Relaxed structures: CaFeO3

Films of CaFeO3 with (100) faces were cut to different thicknesses. Each has the bulk's composition, and bare surfaces. The in-plane lattice was held at the bulk's, and all atoms relaxed.

CaFeO3 (Pnma), spin-polarized, relaxed in r2SCAN+rVV10:
{"group": "Pnma", "cell": {"a": 5.304, "b": 7.459, "c": 5.274}, "sites": [["Ca", "4c", 0.0354, 0.25, 0.5065], ["Fe", "4a", 0, 0, 0], ["O", "4c", 0.0099, 0.75, 0.9364], ["O", "8d", 0.2154, 0.5332, 0.2848]]}

The (100) surface of CaFeO3 (Pnma), 5.3 Å film, spin-polarized, relaxed in r2SCAN:
20
Lattice="7.4801 0 0 0 5.2861 0 0 0 17.8892" pbc="T T F"
O 3.888 1.534 6.683
O 7.332 1.534 6.683
Ca 1.87 2.515 7.449
O 1.87 0.19 7.611
O 5.61 4.956 7.594
Fe 3.786 0.145 7.674
Fe 7.434 0.145 7.674
Ca 5.61 2.61 7.829
O 0.195 3.757 8.533
O 3.545 3.757 8.533
O 3.935 1.114 9.356
O 7.285 1.114 9.356
Ca 1.87 5.253 10.061
Fe 0.046 2.788 10.215
Fe 3.694 2.788 10.215
O 1.87 2.313 10.295
O 5.61 2.833 10.278
Ca 5.61 5.158 10.44
O 0.148 4.177 11.207
O 3.592 4.177 11.207

The (100) surface of CaFeO3 (Pnma), 5.3 Å film, spin-polarized, relaxed in PBEsol:
20
Lattice="7.3879 0 0 0 5.2258 0 0 0 17.8892" pbc="T T F"
O 3.854 1.539 6.672
O 7.228 1.539 6.672
Ca 1.847 2.495 7.418
O 5.541 4.865 7.546
O 1.847 0.181 7.561
Fe 3.744 0.139 7.651
Fe 7.338 0.139 7.651
Ca 5.541 2.566 7.876
O 0.209 3.72 8.561
O 3.485 3.72 8.561
O 3.903 1.107 9.328
O 7.179 1.107 9.328
Ca 1.847 5.179 10.013
Fe 0.05 2.752 10.238
Fe 3.644 2.752 10.238
O 1.847 2.252 10.343
O 5.541 2.794 10.328
Ca 5.541 5.108 10.471
O 0.16 4.152 11.217
O 3.534 4.152 11.217

The (100) surface of CaFeO3 (Pnma), 5.3 Å film, spin-polarized, relaxed in r2SCAN+rVV10:
20
Lattice="7.4614 0 0 0 5.2739 0 0 0 17.8892" pbc="T T F"
O 3.878 1.535 6.683
O 7.314 1.535 6.683
Ca 1.865 2.512 7.46
O 1.865 0.181 7.604
O 5.596 4.943 7.594
Fe 3.776 0.144 7.67
Fe 7.416 0.144 7.67
Ca 5.596 2.6 7.838
O 0.193 3.751 8.541
O 3.538 3.751 8.541
O 3.923 1.114 9.348
O 7.269 1.114 9.348
Ca 1.865 5.237 10.051
Fe 0.045 2.781 10.219
Fe 3.686 2.781 10.219
O 1.865 2.306 10.296
O 5.596 2.818 10.285
Ca 5.596 5.149 10.429
O 0.148 4.172 11.207
O 3.583 4.172 11.207

The (100) surface of CaFeO3 (Pnma), 7.9 Å film, spin-polarized, relaxed in r2SCAN:
30
Lattice="7.4801 0 0 0 5.2861 0 0 0 20.5185" pbc="T T F"
O 3.876 1.535 6.636
O 7.344 1.535 6.636
O 5.61 4.912 7.355
Ca 1.87 2.526 7.492
Fe 3.813 0.12 7.592
Fe 7.407 0.12 7.592
O 1.87 0.167 7.565
Ca 5.61 2.643 7.798
O 0.165 3.783 8.555
O 3.575 3.783 8.555
O 4.032 1.136 9.233
O 7.188 1.136 9.233
Ca 1.87 5.204 9.929
O 1.87 2.294 10.167
Fe 0 2.643 10.259
Fe 3.74 2.643 10.259
O 5.61 2.992 10.351
Ca 5.61 0.082 10.59
O 0.292 4.15 11.286
O 3.448 4.15 11.286
O 3.905 1.504 11.963
O 7.315 1.504 11.963
Ca 1.87 2.644 12.721
Fe 0.073 5.166 12.926
Fe 3.667 5.166 12.926
Ca 5.61 2.76 13.027
O 5.61 5.119 12.954
O 1.87 0.374 13.163
O 0.136 3.751 13.882
O 3.604 3.751 13.882

The (100) surface of CaFeO3 (Pnma), 7.9 Å film, spin-polarized, relaxed in PBEsol:
30
Lattice="7.3879 0 0 0 5.2258 0 0 0 20.5185" pbc="T T F"
O 3.824 1.411 6.652
O 7.258 1.411 6.652
Ca 1.847 2.396 7.536
O 5.541 4.775 7.47
O 1.847 0.044 7.616
Fe 3.761 0.035 7.654
Fe 7.321 0.035 7.654
Ca 5.541 2.501 7.844
O 0.184 3.609 8.646
O 3.51 3.609 8.646
O 3.941 1.07 9.251
O 7.141 1.07 9.251
Ca 1.847 5.146 9.962
O 1.847 2.266 10.235
Fe 0 2.613 10.259
Fe 3.694 2.613 10.259
O 5.541 2.96 10.284
Ca 5.541 0.079 10.556
O 0.247 4.156 11.267
O 3.447 4.156 11.267
O 3.878 1.617 11.873
O 7.204 1.617 11.873
Ca 1.847 2.725 12.674
Fe 0.067 5.19 12.864
Fe 3.627 5.19 12.864
O 5.541 5.182 12.903
O 1.847 0.451 13.049
Ca 5.541 2.83 12.982
O 0.13 3.815 13.867
O 3.564 3.815 13.867

The (100) surface of CaFeO3 (Pnma), 7.9 Å film, spin-polarized, relaxed in r2SCAN+rVV10:
30
Lattice="7.4614 0 0 0 5.2739 0 0 0 20.5185" pbc="T T F"
O 3.865 1.536 6.643
O 7.328 1.536 6.643
O 5.596 4.899 7.359
Ca 1.865 2.522 7.506
Fe 3.803 0.118 7.595
Fe 7.389 0.118 7.595
O 1.865 0.156 7.569
Ca 5.596 2.632 7.808
O 0.162 3.772 8.567
O 3.569 3.772 8.567
O 4.022 1.131 9.233
O 7.17 1.131 9.233
Ca 1.865 5.195 9.934
O 1.865 2.29 10.163
Fe 0 2.637 10.259
Fe 3.731 2.637 10.259
O 5.596 2.983 10.355
Ca 5.596 0.079 10.585
O 0.291 4.143 11.285
O 3.439 4.143 11.285
O 3.892 1.501 11.951
O 7.3 1.501 11.951
Ca 1.865 2.642 12.711
O 5.596 5.118 12.95
Fe 0.072 5.156 12.924
Fe 3.659 5.156 12.924
Ca 5.596 2.752 13.012
O 1.865 0.375 13.159
O 0.134 3.738 13.876
O 3.597 3.738 13.876

The (100) surface of CaFeO3 (Pnma), 10.5 Å film, spin-polarized, relaxed in r2SCAN:
40
Lattice="7.4801 0 0 0 5.2861 0 0 0 23.1479" pbc="T T F"
O 3.868 1.512 6.598
O 7.352 1.512 6.598
O 5.61 4.9 7.357
Ca 1.87 2.502 7.477
Fe 3.807 0.117 7.58
Fe 7.414 0.117 7.58
O 1.87 0.153 7.565
Ca 5.61 2.616 7.749
O 0.182 3.761 8.547
O 3.558 3.761 8.547
O 4.012 1.129 9.196
O 7.209 1.129 9.196
Ca 1.87 5.244 9.972
O 1.87 2.32 10.186
Fe 3.754 2.706 10.198
Fe 7.466 2.706 10.198
O 5.61 3.007 10.199
Ca 5.61 0.061 10.545
O 0.248 4.161 11.293
O 3.492 4.161 11.293
O 3.988 1.518 11.855
O 7.232 1.518 11.855
Ca 1.87 2.704 12.603
Fe 0.014 0.062 12.95
Fe 3.726 0.062 12.95
O 1.87 0.364 12.949
O 5.61 4.963 12.961
Ca 5.61 2.601 13.176
O 0.271 3.772 13.952
O 3.469 3.772 13.952
O 3.922 1.118 14.601
O 7.298 1.118 14.601
Ca 1.87 5.259 15.399
Fe 0.067 2.76 15.568
Fe 3.674 2.76 15.568
O 5.61 2.796 15.583
Ca 5.61 5.145 15.671
O 1.87 2.257 15.791
O 0.128 4.155 16.55
O 3.612 4.155 16.55

The (100) surface of CaFeO3 (Pnma), 10.5 Å film, spin-polarized, relaxed in PBEsol:
40
Lattice="7.3879 0 0 0 5.2258 0 0 0 23.1479" pbc="T T F"
O 3.814 1.47 6.653
O 7.268 1.47 6.653
O 5.541 4.854 7.494
O 1.847 0.103 7.634
Ca 1.847 2.461 7.585
Fe 3.755 0.109 7.673
Fe 7.327 0.109 7.673
Ca 5.541 2.57 7.824
O 0.183 3.687 8.667
O 3.511 3.687 8.667
O 3.929 1.12 9.23
O 7.153 1.12 9.23
Ca 1.847 5.178 10.011
O 1.847 2.326 10.248
O 5.541 2.984 10.22
Fe 3.719 2.665 10.275
Fe 7.363 2.665 10.275
Ca 5.541 0.061 10.536
O 0.24 4.195 11.359
O 3.454 4.195 11.359
O 3.934 1.582 11.789
O 7.148 1.582 11.789
Ca 1.847 2.674 12.612
Fe 0.025 0.052 12.873
Fe 3.669 0.052 12.873
O 1.847 0.371 12.928
O 5.541 4.939 12.9
Ca 5.541 2.565 13.137
O 0.235 3.733 13.918
O 3.459 3.733 13.918
O 3.877 1.074 14.481
O 7.205 1.074 14.481
Ca 1.847 5.183 15.324
Fe 0.061 2.722 15.475
Fe 3.633 2.722 15.475
O 5.541 2.716 15.514
Ca 5.541 5.074 15.563
O 1.847 2.241 15.654
O 0.12 4.083 16.495
O 3.574 4.083 16.495

The (100) surface of CaFeO3 (Pnma), 10.5 Å film, spin-polarized, relaxed in r2SCAN+rVV10:
40
Lattice="7.4614 0 0 0 5.2739 0 0 0 23.1479" pbc="T T F"
O 3.858 1.512 6.61
O 7.334 1.512 6.61
O 5.596 4.887 7.369
Ca 1.865 2.498 7.496
O 1.865 0.146 7.573
Fe 3.796 0.115 7.588
Fe 7.396 0.115 7.588
Ca 5.596 2.606 7.765
O 0.18 3.752 8.562
O 3.55 3.752 8.562
O 4 1.125 9.202
O 7.192 1.125 9.202
Ca 1.865 5.233 9.981
O 1.865 2.316 10.192
Fe 3.745 2.698 10.207
Fe 7.447 2.698 10.207
O 5.596 3 10.209
Ca 5.596 0.06 10.544
O 0.247 4.157 11.3
O 3.484 4.157 11.3
O 3.978 1.52 11.848
O 7.214 1.52 11.848
Ca 1.865 2.697 12.604
Fe 0.014 0.061 12.941
Fe 3.716 0.061 12.941
O 1.865 0.363 12.938
O 5.596 4.953 12.956
Ca 5.596 2.596 13.167
O 0.27 3.762 13.945
O 3.461 3.762 13.945
O 3.911 1.115 14.585
O 7.281 1.115 14.585
Ca 1.865 5.243 15.382
Fe 0.065 2.752 15.56
Fe 3.666 2.752 15.56
O 5.596 2.783 15.575
Ca 5.596 5.135 15.652
O 1.865 2.25 15.779
O 0.127 4.149 16.538
O 3.604 4.149 16.538
